Relaxed structures: Rb2SnCl6

In Rb2SnCl6, one Sn atom in 4 was replaced by Al, Ga or Bi. All runs used one cell of 36 atoms, in which the atoms and the lattice relaxed.

Rb2SnCl6 (Fm-3m), relaxed in r2SCAN:
{"group": "Fm-3m", "cell": {"a": 10.179}, "sites": [["Cl", "24e", 0, 0, 0.2405], ["Rb", "8c", 0.25, 0.25, 0.25], ["Sn", "4a", 0, 0, 0]]}

Al substituting for Sn in Rb2SnCl6 (Fm-3m), 1 in 4, spin-polarized, relaxed in r2SCAN:
{"group": "Pm-3m", "cell": {"a": 10.119}, "sites": [["Al", "1a", 0, 0, 0], ["Cl", "6e", 0, 0, 0.2291], ["Cl", "6f", 0.2413, 0.5, 0.5], ["Cl", "12h", 0, 0.2579, 0.5], ["Rb", "8g", 0.2477, 0.2477, 0.2477], ["Sn", "3c", 0, 0.5, 0.5]]}

Al substituting for Sn in Rb2SnCl6 (Fm-3m), 1 in 4, spin-polarized, relaxed in PBEsol:
{"group": "Pm-3m", "cell": {"a": 10.03}, "sites": [["Al", "1a", 0, 0, 0], ["Cl", "6e", 0, 0, 0.2307], ["Cl", "6f", 0.2429, 0.5, 0.5], ["Cl", "12h", 0, 0.2559, 0.5], ["Rb", "8g", 0.2468, 0.2468, 0.2468], ["Sn", "3c", 0, 0.5, 0.5]]}

Ga substituting for Sn in Rb2SnCl6 (Fm-3m), 1 in 4, spin-polarized, relaxed in r2SCAN:
{"group": "Pm-3m", "cell": {"a": 10.127}, "sites": [["Cl", "6e", 0, 0, 0.2333], ["Cl", "6f", 0.2411, 0.5, 0.5], ["Cl", "12h", 0, 0.2581, 0.5], ["Ga", "1a", 0, 0, 0], ["Rb", "8g", 0.2477, 0.2477, 0.2477], ["Sn", "3c", 0, 0.5, 0.5]]}

Ga substituting for Sn in Rb2SnCl6 (Fm-3m), 1 in 4, spin-polarized, relaxed in PBEsol:
{"group": "Pm-3m", "cell": {"a": 10.038}, "sites": [["Cl", "6e", 0, 0, 0.2349], ["Cl", "6f", 0.2427, 0.5, 0.5], ["Cl", "12h", 0, 0.2561, 0.5], ["Ga", "1a", 0, 0, 0], ["Rb", "8g", 0.2467, 0.2467, 0.2467], ["Sn", "3c", 0, 0.5, 0.5]]}

Bi substituting for Sn in Rb2SnCl6 (Fm-3m), 1 in 4, spin-polarized, relaxed in r2SCAN:
{"group": "Pm-3m", "cell": {"a": 10.229}, "sites": [["Bi", "1a", 0, 0, 0], ["Cl", "6e", 0, 0, 0.2541], ["Cl", "6f", 0.2399, 0.5, 0.5], ["Cl", "12h", 0, 0.2609, 0.5], ["Rb", "8g", 0.2514, 0.2514, 0.2514], ["Sn", "3c", 0, 0.5, 0.5]]}

Bi substituting for Sn in Rb2SnCl6 (Fm-3m), 1 in 4, spin-polarized, relaxed in PBEsol:
{"group": "Pm-3m", "cell": {"a": 10.145}, "sites": [["Bi", "1a", 0, 0, 0], ["Cl", "6e", 0, 0, 0.2554], ["Cl", "6f", 0.2416, 0.5, 0.5], ["Cl", "12h", 0, 0.2591, 0.5], ["Rb", "8g", 0.2515, 0.2515, 0.2515], ["Sn", "3c", 0, 0.5, 0.5]]}
